Relaxed structures: GaAl2BN4

In GaAl2BN4, every Al atom was replaced by Sc, Y or In. Each began in the structure of GaAl2BN4, and the atoms and the lattice relaxed within its symmetry.

GaAl2BN4 (P3m1), unstable to distortion according to a learned potential, relaxed in PBEsol (VASP):
{"group": "P3m1", "cell": {"a": 3.004, "c": 9.806}, "sites": [["Al", "1a", 0, 0, 0.2526], ["Al", "1c", "2/3", "1/3", 0.5124], ["B", "1a", 0, 0, 0.7586], ["Ga", "1c", "2/3", "1/3", 0.9883], ["N", "1a", 0, 0, 0.4438], ["N", "1a", 0, 0, 0.9134], ["N", "1c", "2/3", "1/3", 0.185], ["N", "1c", "2/3", "1/3", 0.7059]]}

GaSc2BN4 (P3m1), unstable to distortion according to a learned potential, relaxed in PBEsol (VASP):
{"group": "P3m1", "cell": {"a": 3.188, "c": 10.406}, "sites": [["B", "1a", 0, 0, 0.7728], ["Ga", "1c", "2/3", "1/3", 0.9775], ["N", "1a", 0, 0, 0.4416], ["N", "1a", 0, 0, 0.9174], ["N", "1c", "2/3", "1/3", 0.1624], ["N", "1c", "2/3", "1/3", 0.7253], ["Sc", "1a", 0, 0, 0.2409], ["Sc", "1c", "2/3", "1/3", 0.522]]}

GaY2BN4 (P3m1), unstable to distortion according to a learned potential, relaxed in PBEsol (VASP):
{"group": "P3m1", "cell": {"a": 3.398, "c": 10.639}, "sites": [["B", "1a", 0, 0, 0.7842], ["Ga", "1c", "2/3", "1/3", 0.9653], ["N", "1a", 0, 0, 0.4416], ["N", "1a", 0, 0, 0.9214], ["N", "1c", "2/3", "1/3", 0.1465], ["N", "1c", "2/3", "1/3", 0.7437], ["Y", "1a", 0, 0, 0.2285], ["Y", "1c", "2/3", "1/3", 0.5287]]}

GaIn2BN4 (P3m1), unstable to distortion according to a learned potential, relaxed in PBEsol (VASP):
{"group": "P3m1", "cell": {"a": 3.223, "c": 10.685}, "sites": [["B", "1a", 0, 0, 0.7765], ["Ga", "1c", "2/3", "1/3", 0.9773], ["In", "1a", 0, 0, 0.2423], ["In", "1c", "2/3", "1/3", 0.5276], ["N", "1a", 0, 0, 0.4386], ["N", "1a", 0, 0, 0.9155], ["N", "1c", "2/3", "1/3", 0.154], ["N", "1c", "2/3", "1/3", 0.7283]]}
